Relaxed structures: SrSbAsO6

The As and Sb atoms of SrSbAsO6 were arranged in different patterns on the sites that they share. All patterns used one cell of 18 atoms with 4 of these sites, and the atoms and the lattice relaxed.

SrSbAsO6 (P312), relaxed in LDA (Quantum ESPRESSO):
{"group": "P312", "cell": {"a": 5.083, "c": 5.297}, "sites": [["As", "1b", 0, 0, 0.5], ["O", "6l", 0.0349, 0.3138, 0.703], ["Sb", "1d", "1/3", "2/3", 0.5], ["Sr", "1e", "2/3", "1/3", 0]]}

SrSbAsO6 (P-31c), relaxed in PBEsol (VASP):
{"group": "P-31c", "cell": {"a": 5.112, "c": 10.784}, "sites": [["As", "2d", "1/3", "2/3", 0.75], ["O", "12i", 0.0203, 0.3893, 0.6498], ["Sb", "2c", "1/3", "2/3", 0.25], ["Sr", "2b", 0, 0, 0]]}

SrSbAsO6 (P-31m), relaxed in PBEsol (VASP):
{"group": "P-31m", "cell": {"a": 5.1, "c": 10.861}, "sites": [["As", "2c", "1/3", "2/3", 0], ["O", "6k", 0, 0.3674, 0.3949], ["O", "6k", 0, 0.3905, 0.9036], ["Sb", "2d", "1/3", "2/3", 0.5], ["Sr", "2e", 0, 0, 0.2422]]}

SrSbAsO6 (P-31m), relaxed in LDA (Quantum ESPRESSO):
{"group": "P-31m", "cell": {"a": 5.071, "c": 10.657}, "sites": [["As", "2c", "1/3", "2/3", 0], ["O", "6k", 0, 0.3665, 0.3938], ["O", "6k", 0, 0.3895, 0.9021], ["Sb", "2d", "1/3", "2/3", 0.5], ["Sr", "2e", 0, 0, 0.242]]}
